Tetragonal HgZnSn2Bi4 from first principles

This crystal was modelled from HgZnSn2Sb4 (I-4) by replacing Sb by Bi.

Method
Our DFT code relaxed the cell in r2SCAN, with our DFT code's soft PAW datasets, plane waves to 500 eV, Gaussian smearing of 0.1 eV. A copy was also relaxed with the machine-learned potential PET-OMAD-S and the hybrid HSEsol (our DFT code).

Computing times, on virtual CPUs of a shared Intel Xeon server
Method | k-points | One run
r2SCAN (our DFT code) | 7×7×7 | 2.9 min on 2 CPUs
mBEEF (VASP) | 7×7×7 | not given
r2SCAN (our DFT code, second run) | 7×7×7 | 2.1 min on 2 CPUs
HSE06 (our DFT code) | 7×7×7 | 2.2 min on 16 CPUs
HSEsol (our DFT code) | 7×7×7 | 2.6 min on 16 CPUs
PET-OMAD-S | n/a | under 1 s on 1 CPU
One run is the wall time to compute the 8-atom cell from scratch, at fixed geometry with those k-points, plus any analysis of its bands, orbitals and charges, which differs between methods.

HSEsol tends to make a metal's bands too wide and its moments too large, so a GGA is often nearer to measurement. HSEsol is HSE06's screened hybrid on PBEsol in place of PBE. The density of states is a broadened average over interpolated bands, and can be 20% or more from the value at the Fermi level itself.

Structure
The crystal is tetragonal (I-4). Its primitive cell in POSCAR format:
HgZnSn2Bi4
1.0
0 6.6462 -4.6921
0 6.6462 4.6921
4.6921 -6.6462 0
Zn Sn Bi Hg
1 2 4 1
Direct
0.25 0.75 0.5
0.5 0.5 0
0.75 0.25 0.5
0.895 0.3897 0.0263
0.6103 0.6366 0.5053
0.3634 0.8687 0.9737
0.1313 0.105 0.4947
0 0 0

Properties
Property | Method and value
Formation energy (eV/atom) | r2SCAN gives 0.088, PET-OMAD-S gives 0.124
Volume per atom (Å³) | r2SCAN gives 36.58, PET-OMAD-S gives 35.73, HSEsol gives 35.19
Density of states at E_F (states/eV per atom) | r2SCAN gives 0.09, HSEsol gives 0.05
Highest phonon at Γ (cm⁻¹) | r2SCAN gives 157, PET-OMAD-S gives 163

It has no band gap in r2SCAN. It has none in HSE06 or HSEsol either.

Stability
At 0 K, r2SCAN finds no imaginary vibration at the zone centre, though PET-OMAD-S finds a vibration that is very soft or unstable. In r2SCAN it is unstable against its elements.